Relaxed structures: Cu2CdSiS3Se

In Cu2CdSiS3Se, every Cd atom was replaced by Ca or Mn. Each began in the structure of Cu2CdSiS3Se, and the atoms and the lattice relaxed within its symmetry.

Cu2CdSiS3Se (Cm), relaxed in PBEsol (GPAW):
{"group": "Cm", "cell": {"a": 7.759, "b": 7.738, "c": 6.454, "beta": 126.29}, "sites": [["Cd", "2a", 0.008, 0.5, 0.5212], ["Cu", "4b", 0.4985, 0.2644, 0.9998], ["S", "2a", 0.1056, 0, 0.2585], ["S", "4b", 0.1399, 0.2202, 0.7755], ["Se", "2a", 0.1508, 0.5, 0.2433], ["Si", "2a", 0.0173, 0, 0.519]]}

Cu2CdSiS3Se (Cm), relaxed in rev-vdW-DF2+U (VASP):
{"group": "Cm", "cell": {"a": 7.852, "b": 7.812, "c": 6.528, "beta": 126.31}, "sites": [["Cd", "2a", 0.0081, 0.5, 0.5191], ["Cu", "4b", 0.4984, 0.2646, 0.0005], ["S", "2a", 0.1054, 0, 0.2631], ["S", "4b", 0.1381, 0.2177, 0.7726], ["Se", "2a", 0.1545, 0.5, 0.2447], ["Si", "2a", 0.0176, 0, 0.5195]]}

Cu2CdSiS3Se (Cm), relaxed in vdW-DF3-opt1 (Quantum ESPRESSO):
{"group": "Cm", "cell": {"a": 7.789, "b": 7.77, "c": 6.454, "beta": 126.42}, "sites": [["Cd", "2a", 0.0086, 0.5, 0.5209], ["Cu", "4b", 0.4979, 0.2648, 0.9996], ["S", "2a", 0.1047, 0, 0.258], ["S", "4b", 0.1404, 0.2193, 0.7767], ["Se", "2a", 0.1513, 0.5, 0.2419], ["Si", "2a", 0.0175, 0, 0.5193]]}

Cu2CdSiS3Se (Cm), relaxed in LDA (SIESTA):
{"group": "Cm", "cell": {"a": 7.709, "b": 7.682, "c": 6.41, "beta": 126.27}, "sites": [["Cd", "2a", 0.0079, 0.5, 0.5234], ["Cu", "4b", 0.4967, 0.2674, 0.997], ["S", "2a", 0.1065, 0, 0.2571], ["S", "4b", 0.1411, 0.2211, 0.778], ["Se", "2a", 0.1499, 0.5, 0.2425], ["Si", "2a", 0.0186, 0, 0.5195]]}

Cu2CaSiS3Se (Cm), relaxed in PBEsol (GPAW):
{"group": "Cm", "cell": {"a": 8.058, "b": 8.514, "c": 6.071, "beta": 129.72}, "sites": [["Ca", "2a", 0.0292, 0.5, 0.6028], ["Cu", "4b", 0.4997, 0.2602, 0.992], ["S", "2a", 0.0817, 0, 0.221], ["S", "4b", 0.1475, 0.2019, 0.7752], ["Se", "2a", 0.1439, 0.5, 0.2306], ["Si", "2a", 0.0095, 0, 0.5038]]}

Cu2CaSiS3Se (Cm), relaxed in vdW-DF3-opt1 (Quantum ESPRESSO):
{"group": "Cm", "cell": {"a": 8.039, "b": 8.552, "c": 6.05, "beta": 129.78}, "sites": [["Ca", "2a", 0.0319, 0.5, 0.611], ["Cu", "4b", 0.4999, 0.2605, 0.9912], ["S", "2a", 0.0829, 0, 0.2206], ["S", "4b", 0.1465, 0.2022, 0.7721], ["Se", "2a", 0.1422, 0.5, 0.2319], ["Si", "2a", 0.0088, 0, 0.5026]]}

Cu2MnSiS3Se (Cm), spin-polarized, relaxed in PBEsol (GPAW):
{"group": "Cm", "cell": {"a": 7.598, "b": 7.578, "c": 6.405, "beta": 125.93}, "sites": [["Cu", "4b", 0.0002, 0.2355, 0.9986], ["Mn", "2a", 0.0085, 0.5, 0.5301], ["S", "2a", 0.1212, 0, 0.2677], ["S", "4b", 0.135, 0.2296, 0.7635], ["Se", "2a", 0.1431, 0.5, 0.2554], ["Si", "2a", 0.0154, 0, 0.5153]]}

Cu2MnSiS3Se (Cm), spin-polarized, relaxed in rev-vdW-DF2+U (VASP):
{"group": "Cm", "cell": {"a": 7.761, "b": 7.739, "c": 6.484, "beta": 126.15}, "sites": [["Cu", "4b", 0.4998, 0.2644, 0.9999], ["Mn", "2a", 0.0082, 0.5, 0.5268], ["S", "2a", 0.1142, 0, 0.2676], ["S", "4b", 0.1353, 0.2228, 0.7649], ["Se", "2a", 0.15, 0.5, 0.2523], ["Si", "2a", 0.0159, 0, 0.5164]]}

Cu2MnSiS3Se (Cm), spin-polarized, relaxed in LDA (SIESTA):
{"group": "Cm", "cell": {"a": 7.529, "b": 7.505, "c": 6.357, "beta": 125.98}, "sites": [["Cu", "4b", 0.4981, 0.2685, 0.9954], ["Mn", "2a", 0.0099, 0.5, 0.5336], ["S", "2a", 0.1252, 0, 0.2688], ["S", "4b", 0.135, 0.2316, 0.7647], ["Se", "2a", 0.1406, 0.5, 0.2546], ["Si", "2a", 0.0168, 0, 0.5156]]}

Cu2MnSiS3Se (Cm), held on the lattice of Cu2CdSiS3Se, spin-polarized, relaxed in r2SCAN (VASP):
{"group": "Cm", "cell": {"a": 7.826, "b": 7.81, "c": 6.472, "beta": 126.51}, "sites": [["Cu", "4b", 0.5, 0.2638, 0.9988], ["Mn", "2a", 0.0068, 0.5, 0.5277], ["S", "2a", 0.1151, 0, 0.268], ["S", "4b", 0.1348, 0.2242, 0.7626], ["Se", "2a", 0.1508, 0.5, 0.2573], ["Si", "2a", 0.0163, 0, 0.5169]]}

Cu2MnSiS3Se (Cm), held on the lattice of Cu2CdSiS3Se, spin-polarized, relaxed in PBEsol (GPAW):
{"group": "Cm", "cell": {"a": 7.759, "b": 7.738, "c": 6.454, "beta": 126.29}, "sites": [["Cu", "4b", 0, 0.2364, 0.9986], ["Mn", "2a", 0.0073, 0.5, 0.5289], ["S", "2a", 0.1192, 0, 0.2671], ["S", "4b", 0.1351, 0.2284, 0.7633], ["Se", "2a", 0.1459, 0.5, 0.2567], ["Si", "2a", 0.016, 0, 0.5161]]}
